Computed properties of Cd3SnSSe3 (Cm)

Cd3SnSSe3 was derived from Pb3SnSSe3 (Cm; itself made from PbSe by substitution) by replacing Pb by Cd.

How was it computed?
PBEsol: plane-wave DFT (VASP), gave the structure
MACE-MPA-0: machine-learned potential, relaxed for itself
r2SCAN: meta-GGA DFT (VASP), relaxed for itself

Computing times, on virtual CPUs of a shared Intel Xeon server
Method | k-points | One run
PBEsol (VASP) | 9×9×5 | 3.8 min on 4 CPUs
r2SCAN (VASP) | 9×9×5 | 2.9 min on 12 CPUs
TM (VASP) | 9×9×5 | 3.7 min on 6 CPUs
MACE-MPA-0 | n/a | under 1 s on 1 CPU
One run is the wall time to compute the 8-atom cell from scratch, at fixed geometry with those k-points, plus any analysis of its bands, orbitals and charges, which differs between methods.

The formation energy's elemental references include the S8 molecule. The density of states is a broadened average over interpolated bands, and can be 20% or more from the value at the Fermi level itself.

Where are the atoms?
data_Cd3SnSSe3
_symmetry_space_group_name_H-M 'Cm'
_symmetry_Int_Tables_number 8
_cell_length_a 13.235
_cell_length_b 4.011
_cell_length_c 6.921
_cell_angle_alpha 90
_cell_angle_beta 100.22
_cell_angle_gamma 90
loop_
_atom_site_label
_atom_site_fract_x
_atom_site_fract_y
_atom_site_fract_z
S1 0.3765 0 0.1315
Se1 0.8821 0 0.6175
Se2 0.619 0 0.8855
Se3 0.1241 0 0.3658
Sn1 0.2498 0 0.757
Cd1 0.9911 0 0.0072
Cd2 0.5029 0 0.4903
Cd3 0.7545 0 0.245

What does the calculation predict?
Method | Formation energy (eV/atom) | Volume per atom (Å³) | Bulk modulus (GPa) | Density of states at E_F (states/eV per atom)
PBEsol | −0.483 | 22.60 | n/a | 0.10
MACE-MPA-0 | −0.476 | 23.94 | 55 | n/a
r2SCAN | n/a | 23.32 | n/a | 0.07

It has no band gap in PBEsol.

What is known of its stability?
At 0 K, MACE-MPA-0 finds no imaginary vibration in a supercell of 64 atoms.